Relaxed structures: CsK3

Films of CsK3 with (110) faces were cut to different thicknesses. Each has the bulk's composition, and bare surfaces. The in-plane lattice was held at the bulk's, and all atoms relaxed.

CsK3 (P4/mmm), relaxed in PBEsol (Quantum ESPRESSO):
{"group": "P4/mmm", "cell": {"a": 5.33, "c": 10.92}, "sites": [["Cs", "1b", 0, 0, 0.5], ["K", "1a", 0, 0, 0], ["K", "2h", 0.5, 0.5, 0.2202]]}

The (110) surface of CsK3 (P4/mmm), 7.6 Å film, relaxed in PBEsol (Quantum ESPRESSO):
8
Lattice="7.5391 0 0 0 10.9039 0 0 0 16.7795" pbc="T T F"
Cs 3.77 5.452 5.996
K 3.77 0 6.233
K 0 2.478 6.953
K 0 8.426 6.953
K 3.77 2.478 9.826
K 3.77 8.426 9.826
K 0 0 10.547
Cs 0 5.452 10.784

The (110) surface of CsK3 (P4/mmm), 11.3 Å film, relaxed in PBEsol (Quantum ESPRESSO):
12
Lattice="7.5391 0 0 0 10.9039 0 0 0 20.559" pbc="T T F"
Cs 3.77 5.452 6.086
K 3.77 0 6.628
K 0 2.436 6.604
K 0 8.468 6.604
K 0 0 10.28
K 3.77 2.55 10.28
Cs 0 5.452 10.28
K 3.77 8.354 10.28
K 3.77 0 13.931
K 0 2.436 13.955
K 0 8.468 13.955
Cs 3.77 5.452 14.473

The (110) surface of CsK3 (P4/mmm), 15.1 Å film, relaxed in PBEsol (Quantum ESPRESSO):
16
Lattice="7.5391 0 0 0 10.9039 0 0 0 24.3386" pbc="T T F"
Cs 3.77 5.452 5.882
K 3.77 0 6.162
K 0 2.404 6.718
K 0 8.5 6.718
K 3.77 2.459 9.904
K 3.77 8.445 9.904
Cs 0 5.452 10.39
K 0 0 10.602
K 3.77 0 13.737
Cs 3.77 5.452 13.949
K 0 2.459 14.434
K 0 8.445 14.434
K 3.77 2.404 17.62
K 3.77 8.5 17.62
K 0 0 18.177
Cs 0 5.452 18.456
